Relaxed structures: Mg2Hg2ZnTe5

One point defect at a time was put into Mg2Hg2ZnTe5: Hg vacancy (site 1 of 2); Mg interstitial. The perfect cell has 30 atoms. Its lattice was held, and the atoms relaxed.

A neutral Hg vacancy (site 1 of 2) in Mg2Hg2ZnTe5 (Cm), 30-atom cell, spin-polarized, relaxed in PBEsol (VASP):
29
Lattice="-7.4732 -6.7866 -0.0041 -7.4732 6.7866 -0.0041 5.4298 0 -9.6593" pbc="T T T"
Te -1.378 -4.532 -8.272
Te -1.378 0.007 -8.272
Te -1.378 4.524 -8.273
Mg 1.392 0.012 -7.77
Mg -6.082 2.251 -7.774
Mg -6.12 -2.262 -7.637
Te -5.43 -4.549 -6.173
Te -5.43 0.024 -6.173
Te -5.529 4.524 -6.183
Hg -2.731 4.524 -5.773
Hg -2.603 -4.385 -5.711
Hg -2.603 -0.14 -5.711
Te -9.362 0.006 -4.294
Te -1.889 2.256 -4.29
Te -2.007 -2.262 -3.995
Zn -6.84 4.524 -3.869
Zn -6.728 -4.472 -3.841
Zn -6.728 -0.053 -3.841
Te -6 -2.262 -2.571
Te -6.177 2.254 -2.553
Te 1.296 0.009 -2.549
Hg -10.866 0.136 -1.86
Hg -3.393 2.126 -1.856
Te -2.863 -0.328 -0.634
Te -10.336 2.59 -0.638
Te -10.228 -2.262 -0.469
Mg -7.422 -2.262 -0.156
Mg -0.142 -0.005 -0.09
Mg -7.616 2.267 -0.094

A neutral Mg interstitial in Mg2Hg2ZnTe5 (Cm), 30-atom cell, relaxed in PBEsol (VASP):
31
Lattice="-7.4732 -6.7866 -0.0041 -7.4732 6.7866 -0.0041 5.4298 0 -9.6593" pbc="T T T"
Hg 0.724 -2.262 -9.249
Te -1.316 4.524 -8.394
Te -1.391 -4.59 -8.285
Te -1.391 0.065 -8.285
Mg -6.117 -2.262 -7.707
Mg 1.398 0.048 -7.741
Mg -6.075 2.214 -7.745
Te -5.457 -4.51 -6.23
Te -5.457 -0.014 -6.23
Te -5.401 4.524 -6.211
Hg -2.611 4.524 -5.899
Hg -2.687 -4.546 -5.788
Hg -2.687 0.021 -5.788
Te -1.834 -2.262 -4.394
Te -9.32 -0.025 -4.399
Te -1.847 2.287 -4.394
Zn -6.732 -4.52 -3.941
Zn -6.732 -0.004 -3.941
Zn -6.706 4.524 -3.941
Te -6.145 -2.262 -2.665
Te 1.33 0.004 -2.653
Te -6.143 2.258 -2.657
Mg -3.344 -2.262 -2.075
Hg -10.876 -0.063 -2.075
Hg -3.403 2.325 -2.071
Te -2.654 0.062 -0.584
Te -10.127 2.2 -0.588
Te -10.214 -2.262 -0.477
Mg 0.066 0.003 -0.17
Mg -7.407 2.259 -0.174
Mg -7.48 -2.262 -0.128
